Relaxed structures: Ge3SiO8

In Ge3SiO8, every Ge atom was replaced by Ti, Sn or Hf. Each began in the structure of Ge3SiO8, and the atoms and the lattice relaxed within its symmetry.

Ge3SiO8 (C2/m), relaxed in PBE (VASP):
{"group": "C2/m", "cell": {"a": 8.825, "b": 5.712, "c": 4.428, "beta": 90.22}, "sites": [["Ge", "2d", 0, 0.5, 0.5], ["Ge", "4e", 0.25, 0.25, 0], ["O", "4i", 0.149, 0.5, 0.8146], ["O", "4i", 0.1521, 0, 0.7929], ["O", "8j", 0.0945, 0.2373, 0.3121], ["Si", "2c", 0, 0, 0.5]]}

Ti3SiO8 (C2/m), relaxed in PBE (VASP):
{"group": "C2/m", "cell": {"a": 9.038, "b": 5.826, "c": 4.553, "beta": 90.15}, "sites": [["O", "4i", 0.1467, 0.5, 0.1836], ["O", "4i", 0.1488, 0, 0.2131], ["O", "8j", 0.0945, 0.2298, 0.6857], ["Si", "2c", 0, 0, 0.5], ["Ti", "2d", 0, 0.5, 0.5], ["Ti", "4e", 0.25, 0.25, 0]]}

Sn3SiO8 (C2/m), relaxed in PBE (VASP):
{"group": "C2/m", "cell": {"a": 9.242, "b": 6.224, "c": 4.731, "beta": 90.07}, "sites": [["O", "4i", 0.1384, 0.5, 0.8332], ["O", "4i", 0.1499, 0, 0.7743], ["O", "8j", 0.0927, 0.2196, 0.3204], ["Si", "2c", 0, 0, 0.5], ["Sn", "2d", 0, 0.5, 0.5], ["Sn", "4e", 0.25, 0.25, 0]]}

Hf3SiO8 (C2/m), relaxed in PBE (VASP):
{"group": "C2/m", "cell": {"a": 9.285, "b": 6.228, "c": 4.745, "beta": 90.27}, "sites": [["Hf", "2d", 0, 0.5, 0.5], ["Hf", "4e", 0.25, 0.25, 0], ["O", "4i", 0.1402, 0.5, 0.1712], ["O", "4i", 0.1484, 0, 0.2241], ["O", "8j", 0.0934, 0.2189, 0.681], ["Si", "2c", 0, 0, 0.5]]}

Sn3SiO8 (C2/m), held on the lattice of Ge3SiO8, relaxed in PBE (VASP):
{"group": "C2/m", "cell": {"a": 8.825, "b": 5.712, "c": 4.428, "beta": 90.22}, "sites": [["O", "4i", 0.1181, 0.5, 0.8697], ["O", "4i", 0.1203, 0, 0.8173], ["O", "8j", 0.1148, 0.2206, 0.3571], ["Si", "2c", 0, 0, 0.5], ["Sn", "2d", 0, 0.5, 0.5], ["Sn", "4e", 0.25, 0.25, 0]]}
